Computed properties of Ag2TaPO6 (C2/m)

Ag2TaPO6 was built from Ag2VPO6 (C2/m) by replacing V by Ta.

Method
HSE06: hybrid DFT (VASP), gave the structure
r2SCAN: meta-GGA DFT (VASP), relaxed for itself
PET-MAD-S 1.6: machine-learned potential, relaxed for itself
MS0: meta-GGA DFT (VASP), at the HSE06 geometry

Computing times, on virtual CPUs of a shared Intel Xeon server
Method | k-points | One run
HSE06 (VASP) | 2×2×2 | 7.9 min on 16 CPUs
r2SCAN (VASP) | 6×6×5 | 5.1 min on 8 CPUs
MS0 (VASP) | 6×6×5 | 4.2 min on 8 CPUs
HSE06+BSE (VASP) | 5×5×4 | 82 min on 16 CPUs
PET-MAD-S 1.6 | n/a | under 1 s on 1 CPU
One run is the wall time to compute the 20-atom cell from scratch, at fixed geometry with those k-points, plus any analysis of its bands, orbitals and charges, which differs between methods. Semilocal runs correct the energies, forces and stresses of HSE06 (VASP) for a coarse k-mesh, and a single run's time leaves them out. The time of a method with +BSE in its name includes its semilocal bands and screening, but not the run whose gap it borrows.

A machine-learned potential finds that this structure, once disturbed, distorts and gains at least 13 meV per atom. The formation energy's elemental references include orthorhombic P. MS0 is the first meta-GGA “made simple”. MS0 typically makes a semiconductor's gap 0.6 eV too narrow. The HSE06 k-mesh is coarse, which can put its gap about 0.1 eV off.

Properties
Property | Method and value
Band gap (eV) | HSE06 gives 4.00, r2SCAN gives 2.64, MS0 gives 2.50
Formation energy (eV/atom) | HSE06 gives −1.955, r2SCAN gives −2.027
Volume per atom (Å³) | HSE06 gives 13.84, r2SCAN gives 13.32, PET-MAD-S 1.6 gives 13.35
Harmonic-mean electron mass (m_e) | r2SCAN gives 0.572

In HSE06 the gap is nearly direct; the valence edge is mainly Ag d and O p; the conduction edge is mainly Ag s and O s. Excitons were added by the Bethe-Salpeter equation (HSE06+BSE, in VASP), on r2SCAN bands moved rigidly to the gap of HSE06. In tests, such excitons' binding energies lay 10 to 90% above those of published calculations. The ions are held still. In a polar crystal their screening weakens the real binding, at times severalfold if it is well under 1 eV. The equation's k-mesh and limited bands can put its refractive index 5% off, or 10% near the absorption edge. HSE06's gap is often 1 to 3 eV too narrow in a wide-gap crystal, and about 1 eV in a thin film, which puts the excitons too low by as much, and an index up to 15% too high. In HSE06+BSE, the lowest direct exciton's binding energy is 0.70 eV and the mean refractive index at 589 nm is 1.94. The binding energy counts from the smallest direct gap, and that exciton is dark or weak.

Stability
At 0 K, PET-MAD-S 1.6 finds a vibration that is very soft or unstable.

Structure
Monoclinic, C2/m (No. 12), with a = 13.127 Å, b = 6.493 Å, c = 6.510 Å, β = 93.7°
O 4i (0.1123, 0, 0.119), 4i (0.2714, 0, 0.354), 4i (0.6827, 0, 0.184), 4i (0.4736, 0, 0.306), 8j (0.1171, 0.191, 0.454)
P 4i (0.1536, 0, 0.341)
Ta 4i (0.3886, 0, 0.589)
Ag 8j (0.3710, 0.242, 0.109)

Ta has 6 O at 1.80 to 2.22 Å; Ag has 4 O at 2.26 to 2.64 Å; P has 4 O at 1.51 to 1.54 Å.